Relaxed structures: NaInCl4

In NaInCl4, every Na atom was replaced by Li, K or Ag. Each began in the structure of NaInCl4, and the atoms and the lattice relaxed within its symmetry.

NaInCl4 (I-4), relaxed in PBEsol (VASP):
{"group": "I-4", "cell": {"a": 7.396, "c": 7.311}, "sites": [["Cl", "8g", 0.1893, 0.6902, 0.9279], ["In", "2d", 0, 0.5, 0.75], ["Na", "2a", 0, 0, 0]]}

NaInCl4 (I-4), relaxed in LDA (GPAW):
{"group": "I-4", "cell": {"a": 7.132, "c": 6.562}, "sites": [["Cl", "8g", 0.1842, 0.299, 0.548], ["In", "2d", 0, 0.5, 0.75], ["Na", "2a", 0, 0, 0]]}

NaInCl4 (I-4), relaxed in HSE06 (our DFT code) (doubtful: it relaxed to a cell whose proportions differ from the given one's by over 8%):
{"group": "I-4", "cell": {"a": 7.581, "c": 8.106}, "sites": [["Cl", "8g", 0.1724, 0.697, 0.9106], ["In", "2d", 0, 0.5, 0.75], ["Na", "2a", 0, 0, 0]]}

KInCl4 (I-4), unstable to distortion according to a learned potential, relaxed in PBEsol (VASP):
{"group": "I-4", "cell": {"a": 7.988, "c": 6.116}, "sites": [["Cl", "8g", 0.1524, 0.6916, 0.4689], ["In", "2c", 0, 0.5, 0.25], ["K", "2a", 0, 0, 0]]}

KInCl4 (I-4), unstable to distortion according to a learned potential, relaxed in LDA (GPAW):
{"group": "I-4", "cell": {"a": 7.705, "c": 5.427}, "sites": [["Cl", "8g", 0.1399, 0.7051, 0.5011], ["In", "2c", 0, 0.5, 0.25], ["K", "2a", 0, 0, 0]]}

KInCl4 (I-4), unstable to distortion according to a learned potential, relaxed in HSE06 (our DFT code) (doubtful: it relaxed to a cell whose proportions differ from the given one's by over 8%):
{"group": "I-4", "cell": {"a": 8.229, "c": 6.81}, "sites": [["Cl", "8g", 0.161, 0.3228, 0.5561], ["In", "2d", 0, 0.5, 0.75], ["K", "2a", 0, 0, 0]]}

AgInCl4 (I-4), held on the lattice of NaInCl4, relaxed in r2SCAN (our DFT code) (doubtful):
{"group": "I-4", "cell": {"a": 7.418, "c": 7.297}, "sites": [["Ag", "2a", 0, 0, 0], ["Cl", "8g", 0.1797, 0.7008, 0.9283], ["In", "2d", 0, 0.5, 0.75]]}

AgInCl4 (I-4), held on the lattice of NaInCl4, relaxed in PBEsol (VASP):
{"group": "I-4", "cell": {"a": 7.388, "c": 7.331}, "sites": [["Ag", "2a", 0, 0, 0], ["Cl", "8g", 0.1749, 0.708, 0.9245], ["In", "2d", 0, 0.5, 0.75]]}

AgInCl4 (I-4), held on the lattice of NaInCl4, relaxed in HSE06 (our DFT code) (doubtful: it relaxed to a cell whose proportions differ from the given one's by over 8%):
{"group": "I-4", "cell": {"a": 7.526, "c": 8.283}, "sites": [["Ag", "2a", 0, 0, 0], ["Cl", "8g", 0.1655, 0.7071, 0.9066], ["In", "2d", 0, 0.5, 0.75]]}
